Crystal record: Pt10In2CSe (Pmmm)

The starting structure is that of Pt5InP (P4/mmm), with P replaced by equal parts of C and Se in one ordered arrangement.

The geometry is from PBE (VASP, 520 eV cutoff) under symmetry constraints. Values from the machine-learned potential SevenNet-l3i5 follow a separate relaxation.

Computing times, on virtual CPUs of a shared server
Method | k-points | One run
PBE (VASP) | 8×5×4 | 2.5 min on 6 CPUs
SevenNet-l3i5 | n/a | 1 s on 1 CPU
One run is the wall time to compute the 14-atom cell from scratch, at fixed geometry with those k-points, plus any analysis of its bands, orbitals and charges, which differs between methods.

A machine-learned potential finds that this structure, once disturbed, distorts and gains at least 79 meV per atom. The density of states is a broadened average over interpolated bands, and can be 20% or more from the value at the Fermi level itself. The formation energy's elemental references include diamond-cubic C.

The crystal is orthorhombic (Pmmm). Its primitive cell in extended XYZ format, in Å:
14
Lattice="4.1361 0 0 0 7.0819 0 0 0 7.722" pbc="T T T"
C 0 3.541 3.861
Se 0 3.541 0
In 2.068 0 1.979
In 2.068 0 5.743
Pt 2.068 1.984 0
Pt 2.068 5.097 0
Pt 0 2.132 2.088
Pt 0 4.95 2.088
Pt 0 0 0
Pt 2.068 2.158 3.861
Pt 2.068 4.924 3.861
Pt 0 2.132 5.634
Pt 0 4.95 5.634
Pt 0 0 3.861

Formation energy (eV/atom): PBE gives 0.029, SevenNet-l3i5 gives 0.012
Volume per atom (Å³): PBE gives 16.16, SevenNet-l3i5 gives 16.18
Density of states within 0.4 eV of E_F (states/eV per atom): PBE gives 0.40

It has no band gap in PBE, and the states at the Fermi level are mainly Pt d.

At 0 K, SevenNet-l3i5 finds it unstable, with imaginary vibration at the zone centre (down to 249i cm⁻¹). In PBE it is unstable against its elements.